Hf2Pb2CGe3 (Pmm2)

Hf2Pb2CGe3 was modelled from Sn2Si2CGe3 (Pmm2; itself made from SiGe by substitution) by replacing Si by Pb, then replacing Sn by Hf.

How was it computed?
The geometry is from r2SCAN (our DFT code, 500 eV cutoff) under symmetry constraints. Values from the hybrid HSE06 (our DFT code) and PBEsol (our DFT code) follow a separate relaxation.

Computing times, on virtual CPUs of a shared AMD EPYC server
Method | k-points | One run
r2SCAN (our DFT code) | 10×9×3 | 2.1 min on 1 CPU
PBEsol (our DFT code) | 10×9×3 | 91 s on 1 CPU
MS2 (VASP) | 10×9×3 | not given
TASK (VASP) | 10×9×3 | not given
HSE06 (our DFT code) | 8×7×3 | 1.7 min on 6 CPUs
One run is the wall time to compute the 8-atom cell from scratch, at fixed geometry with those k-points, plus any analysis of its bands, orbitals and charges, which differs between methods.

The cell's proportions changed by 42% as it relaxed. A machine-learned potential finds that this structure, once disturbed, distorts and gains at least 316 meV per atom. The formation energy's elemental references include diamond-cubic C. HSE06 tends to make a metal's bands too wide and its moments too large, so a GGA is often nearer to measurement. The density of states is a broadened average over interpolated bands, and can be 20% or more from the value at the Fermi level itself.

Where are the atoms?
The crystal is orthorhombic, Pmm2 (No. 25), with a = 3.359 Å, b = 4.617 Å, c = 13.387 Å. Its sites are C 1c (1/2, 0, 0.8809); Pb 1d (1/2, 1/2, 0.8043), 1d (1/2, 1/2, 0.2480); Ge 1b (0, 1/2, 0.6230), 1c (1/2, 0, 0.3663), 1b (0, 1/2, 0.0760); Hf 1a (0, 0, 0.9720), 1a (0, 0, 0.5294).

What does the calculation predict?
Property | r2SCAN | HSE06 | PBEsol
Formation energy (eV/atom) | 0.436 | 0.503 | 0.494
Volume per atom (Å³) | 25.95 | 25.92 | 25.22
Density of states at E_F (states/eV per atom) | 0.54 | 0.41 | 0.58
Highest phonon at Γ (cm⁻¹) | 612 | 615 | 595

It has no band gap in r2SCAN, and the states at the Fermi level are mainly Hf d and Ge p. It has none in HSE06 either. The machine-learned potential MACE-MPA-0 has no result, as it relaxes the crystal to another structure.

What is known of its stability?
At 0 K, r2SCAN finds it unstable, with imaginary vibration at the zone centre (down to 87i cm⁻¹). In r2SCAN it is unstable against its elements.